Crystal record: MgHgZnSe3 (P3m1)

This crystal was derived from MgCdZnS3 (P3m1; itself made from Mg2ZnO3 by substitution) by replacing Cd by Hg, then replacing S by Se.

PBEsol: plane-wave DFT (VASP), gave the structure
SevenNet-l3i5: machine-learned potential, relaxed for itself

Computing times, on virtual CPUs of a shared server
Method | k-points | One run
PBEsol (VASP) | 11×11×4 | 1.8 min on 1 CPU
SevenNet-l3i5 | n/a | under 1 s on 1 CPU
One run is the wall time to compute the 6-atom cell from scratch, at fixed geometry with those k-points, plus any analysis of its bands, orbitals and charges, which differs between methods.

A machine-learned potential finds that this structure, once disturbed, distorts and gains at least 106 meV per atom. The density of states is a broadened average over interpolated bands, and can be 20% or more from the value at the Fermi level itself. The orbitals' densities at the program's own Fermi level add up to more than the PBEsol density of states. Two such values in three are over 10% too low, and some by half.

Property | PBEsol | SevenNet-l3i5
Formation energy (eV/atom) | −0.540 | −0.515
Volume per atom (Å³) | 20.64 | 21.66
Density of states at E_F (states/eV per atom) | 0.25 | n/a

It has no band gap in PBEsol, and the states at the Fermi level are mainly Se p.

At 0 K, SevenNet-l3i5 finds it unstable, with imaginary vibration at the zone centre (down to 65i cm⁻¹).

data_MgHgZnSe3
_symmetry_space_group_name_H-M 'P3m1'
_symmetry_Int_Tables_number 156
_cell_length_a 3.872
_cell_length_b 3.872
_cell_length_c 9.541
_cell_angle_alpha 90
_cell_angle_beta 90
_cell_angle_gamma 120
loop_
_atom_site_label
_atom_site_fract_x
_atom_site_fract_y
_atom_site_fract_z
Mg1 0.3333 0.6667 0.674
Se1 0.3333 0.6667 0.1462
Se2 0.6667 0.3333 0.8421
Se3 0 0 0.513
Zn1 0 0 0.9953
Hg1 0.6667 0.3333 0.3294